Computed properties of TaMoS3Se (Pmc21)

The starting structure is that of MoS2 (P6_3/mmc), with 1/2 of the Mo replaced by Ta and 1/4 of the S replaced by Se in one ordered arrangement.

How was it computed?
Structure relaxed by r2SCAN+D3(BJ) in our DFT code. Also run on that structure: the hybrid HSE06+D3(BJ) (our DFT code) and LDA (VASP). Relaxed separately: rVV10 (our DFT code).

Computing times, on virtual CPUs of a shared AMD EPYC server
Method | k-points | One run
r2SCAN+D3(BJ) (our DFT code) | 10×6×3 | 2 min on 1 CPU
r2SCAN+D3(BJ) (VASP) | 10×6×3 | not given
rVV10 (our DFT code) | 10×6×3 | 97 s on 1 CPU
LDA (VASP) | 10×6×3 | not given
r2SCAN (our DFT code) | 10×6×3 | 1.8 min on 1 CPU
MS0 (VASP) | 10×6×3 | not given
HSE06+D3(BJ) (our DFT code) | 10×6×3 | 86 s on 8 CPUs
One run is the wall time to compute the 12-atom cell from scratch, at fixed geometry with those k-points, plus any analysis of its bands, orbitals and charges, which differs between methods.

The formation energy's elemental references include the S8 molecule. HSE06+D3(BJ) tends to make a metal's bands too wide and its moments too large, so a GGA is often nearer to measurement. The density of states is a broadened average over interpolated bands, and can be 20% or more from the value at the Fermi level itself.

Where are the atoms?
Orthorhombic, Pmc21 (No. 26), with a = 3.287 Å, b = 5.700 Å, c = 12.426 Å
S 2b (1/2, 0.162, 0.6280), 2a (0, 0.333, 0.3720), 2b (1/2, 0.161, 0.8776)
Se 2a (0, 0.332, 0.1172)
Mo 2b (1/2, 0.164, 0.2521)
Ta 2a (0, 0.676, 0.2531)

What does the calculation predict?
Formation energy (eV/atom): r2SCAN+D3(BJ) gives −1.089, rVV10 gives −0.961
Volume per atom (Å³): r2SCAN+D3(BJ) gives 19.40, rVV10 gives 20.08
Density of states within 0.4 eV of E_F (states/eV per atom): r2SCAN+D3(BJ) gives 0.42, HSE06+D3(BJ) gives 0.29, rVV10 gives 0.50, LDA gives 0.49

It has no band gap in r2SCAN+D3(BJ), and the states at the Fermi level are mainly Mo d and Ta d. It has none in HSE06+D3(BJ) either.